Relaxed structures: Ni5Al3

In Ni5Al3, one Ni atom in 20 (next to 4 Al and 8 Ni) was replaced by Mn or Zn. All runs used one cell of 32 atoms, in which the atoms and the lattice relaxed.

Ni5Al3 (Cmmm), relaxed in r2SCAN+rVV10:
{"group": "Cmmm", "cell": {"a": 6.577, "b": 7.37, "c": 3.716}, "sites": [["Al", "2b", 0, 0.5, 0], ["Al", "4j", 0, 0.221, 0.5], ["Ni", "2a", 0, 0, 0], ["Ni", "4e", 0.25, 0.25, 0], ["Ni", "4h", 0.2241, 0.5, 0.5]]}

Ni5Al3 (Cmmm), relaxed in HSE06:
{"group": "Cmmm", "cell": {"a": 6.613, "b": 7.365, "c": 3.725}, "sites": [["Al", "2b", 0, 0.5, 0], ["Al", "4j", 0, 0.216, 0.5], ["Ni", "2a", 0, 0, 0], ["Ni", "4e", 0.25, 0.25, 0], ["Ni", "4h", 0.2194, 0.5, 0.5]]}

Mn substituting for Ni (next to 4 Al and 8 Ni) in Ni5Al3 (Cmmm), 1 in 20, spin-polarized, relaxed in r2SCAN:
{"group": "Fmmm", "cell": {"a": 7.546, "b": 12.941, "c": 15.039}, "sites": [["Al", "8h", 0, 0.2464, 0], ["Al", "8i", 0, 0, 0.2496], ["Al", "16j", 0.25, 0.25, 0.1386], ["Al", "16n", 0.2411, 0, 0.3851], ["Mn", "4a", 0, 0, 0], ["Ni", "4b", 0, 0, 0.5], ["Ni", "8c", 0, 0.25, 0.25], ["Ni", "16k", 0.25, 0.1127, 0.25], ["Ni", "16m", 0, 0.1233, 0.126], ["Ni", "16m", 0, 0.1275, 0.3753], ["Ni", "16o", 0.2462, 0.1365, 0.5]]}

Mn substituting for Ni (next to 4 Al and 8 Ni) in Ni5Al3 (Cmmm), 1 in 20, spin-polarized, relaxed in PBEsol:
{"group": "Fmmm", "cell": {"a": 7.496, "b": 13.024, "c": 14.94}, "sites": [["Al", "8h", 0, 0.2476, 0], ["Al", "8i", 0, 0, 0.2496], ["Al", "16j", 0.25, 0.25, 0.1391], ["Al", "16n", 0.2424, 0, 0.3864], ["Mn", "4a", 0, 0, 0], ["Ni", "4b", 0, 0, 0.5], ["Ni", "8c", 0, 0.25, 0.25], ["Ni", "16k", 0.25, 0.1125, 0.25], ["Ni", "16m", 0, 0.1228, 0.1253], ["Ni", "16m", 0, 0.1269, 0.3752], ["Ni", "16o", 0.2483, 0.1365, 0.5]]}

Mn substituting for Ni (next to 4 Al and 8 Ni) in Ni5Al3 (Cmmm), 1 in 20, spin-polarized, relaxed in r2SCAN+rVV10:
{"group": "Fmmm", "cell": {"a": 7.525, "b": 12.917, "c": 14.996}, "sites": [["Al", "8h", 0, 0.2465, 0], ["Al", "8i", 0, 0, 0.2496], ["Al", "16j", 0.25, 0.25, 0.1385], ["Al", "16n", 0.2412, 0, 0.3851], ["Mn", "4a", 0, 0, 0], ["Ni", "4b", 0, 0, 0.5], ["Ni", "8c", 0, 0.25, 0.25], ["Ni", "16k", 0.25, 0.1128, 0.25], ["Ni", "16m", 0, 0.1233, 0.126], ["Ni", "16m", 0, 0.1275, 0.3753], ["Ni", "16o", 0.2462, 0.1364, 0.5]]}

Zn substituting for Ni (next to 4 Al and 8 Ni) in Ni5Al3 (Cmmm), 1 in 20, relaxed in r2SCAN:
{"group": "Fmmm", "cell": {"a": 7.537, "b": 13.032, "c": 14.909}, "sites": [["Al", "8h", 0, 0.2478, 0], ["Al", "8i", 0, 0, 0.2494], ["Al", "16j", 0.25, 0.25, 0.1391], ["Al", "16n", 0.2415, 0, 0.3857], ["Ni", "4b", 0, 0, 0.5], ["Ni", "8c", 0, 0.25, 0.25], ["Ni", "16k", 0.25, 0.1122, 0.25], ["Ni", "16m", 0, 0.1229, 0.1253], ["Ni", "16m", 0, 0.1269, 0.3754], ["Ni", "16o", 0.2461, 0.1375, 0.5], ["Zn", "4a", 0, 0, 0]]}

Zn substituting for Ni (next to 4 Al and 8 Ni) in Ni5Al3 (Cmmm), 1 in 20, relaxed in PBEsol:
{"group": "Fmmm", "cell": {"a": 7.527, "b": 13.032, "c": 14.886}, "sites": [["Al", "8h", 0, 0.2476, 0], ["Al", "8i", 0, 0, 0.2494], ["Al", "16j", 0.25, 0.25, 0.1394], ["Al", "16n", 0.2414, 0, 0.386], ["Ni", "4b", 0, 0, 0.5], ["Ni", "8c", 0, 0.25, 0.25], ["Ni", "16k", 0.25, 0.1121, 0.25], ["Ni", "16m", 0, 0.1229, 0.1253], ["Ni", "16m", 0, 0.1269, 0.3754], ["Ni", "16o", 0.2459, 0.1376, 0.5], ["Zn", "4a", 0, 0, 0]]}

Zn substituting for Ni (next to 4 Al and 8 Ni) in Ni5Al3 (Cmmm), 1 in 20, relaxed in r2SCAN+rVV10:
{"group": "Fmmm", "cell": {"a": 7.516, "b": 13.004, "c": 14.869}, "sites": [["Al", "8h", 0, 0.2478, 0], ["Al", "8i", 0, 0, 0.2494], ["Al", "16j", 0.25, 0.25, 0.139], ["Al", "16n", 0.2416, 0, 0.3856], ["Ni", "4b", 0, 0, 0.5], ["Ni", "8c", 0, 0.25, 0.25], ["Ni", "16k", 0.25, 0.1123, 0.25], ["Ni", "16m", 0, 0.1229, 0.1253], ["Ni", "16m", 0, 0.1268, 0.3754], ["Ni", "16o", 0.2461, 0.1373, 0.5], ["Zn", "4a", 0, 0, 0]]}

Zn substituting for Ni (next to 4 Al and 8 Ni) in Ni5Al3 (Cmmm), 1 in 20, relaxed in HSE06:
{"group": "Fmmm", "cell": {"a": 7.527, "b": 13.086, "c": 14.885}, "sites": [["Al", "8h", 0, 0.2485, 0], ["Al", "8i", 0, 0, 0.2488], ["Al", "16j", 0.25, 0.25, 0.1415], ["Al", "16n", 0.2389, 0, 0.387], ["Ni", "4b", 0, 0, 0.5], ["Ni", "8c", 0, 0.25, 0.25], ["Ni", "16k", 0.25, 0.11, 0.25], ["Ni", "16m", 0, 0.1226, 0.125], ["Ni", "16m", 0, 0.1272, 0.3754], ["Ni", "16o", 0.2473, 0.1392, 0.5], ["Zn", "4a", 0, 0, 0]]}
